InPt2Te3 (P-3m1)

This crystal was built from InSn2Te3 (P-3m1) by replacing Sn by Pt.

Structure relaxed by PBEsol in our DFT code. Relaxed separately: the machine-learned potential PET-MAD-S 1.6.

Computing times, on virtual CPUs of a shared AMD EPYC server
Method | k-points | One run
PBEsol (our DFT code) | 10×10×4 | 28 s on 1 CPU
r2SCAN (our DFT code) | 10×10×4 | 44 s on 1 CPU
mBEEF (VASP) | 10×10×4 | not given
HSE06 (our DFT code) | 8×8×3 | 44 s on 4 CPUs
PET-MAD-S 1.6 | n/a | under 1 s on 1 CPU
One run is the wall time to compute the 6-atom cell from scratch, at fixed geometry with those k-points, plus any analysis of its bands, orbitals and charges, which differs between methods.

The plasma energy is the unscreened one, from the bands' slopes on the Fermi surface, which was sampled on a fine grid of its own, and not on the k-mesh. It is not the plasmon's energy, which is shifted by transitions between bands. Among metals that have been measured, Drude fits to optical data mostly come within 10% of such values for simple and noble metals. They are up to about 40% lower for transition metals and their compounds, and lower still for strongly correlated ones. The mean over directions is a root mean square. Spin-orbit coupling can matter with Pt: in tests on metals with 5d elements, it lowered the plasma energy by 5% typically and 17% at most. The resistivity is only the part that phonons cause in a perfect, ordered crystal, by the Boltzmann equation with harmonic phonons and no thermal expansion. In tests, half of 74 compounds measured 1.1 to 2 times r2SCAN's value, or 1.2 to 2.1 times PBEsol's, in part from their defects. A quarter measured more, carbides often several times as much, and a few about a third less than was computed. Spin-orbit coupling is left out, and can matter with Pt: in tests with Ta, W, Re, Ir and Pt, leaving it out put the resistivity 4 to 36% low. The mean over directions is the inverse of the mean conductivity, and is near a polycrystal's value.

The crystal is trigonal (P-3m1). Its primitive cell in POSCAR format:
InPt2Te3
1.0
4.0377 0 0
-2.0189 3.4968 0
0 0 10.0143
In Pt Te
1 2 3
Direct
0 0 0
0.3333 0.6667 0.3402
0.6667 0.3333 0.6598
0 0 0.5
0.3333 0.6667 0.7911
0.6667 0.3333 0.2089

Property | Method and value
Formation energy (eV/atom) | PBEsol gives −0.237, PET-MAD-S 1.6 gives −0.258
Volume per atom (Å³) | PBEsol gives 23.57, PET-MAD-S 1.6 gives 24.79
Resistivity from phonons at 300 K (mean over directions), in μΩ cm | PBEsol gives 17.6
Drude plasma energy (mean over directions), in eV | PBEsol gives 5.95

It has no band gap in PBEsol, and the states at the Fermi level are mainly Te p and Pt d. It has none in HSE06 either.

At 0 K, PBEsol finds no imaginary vibration in a supercell of 192 atoms.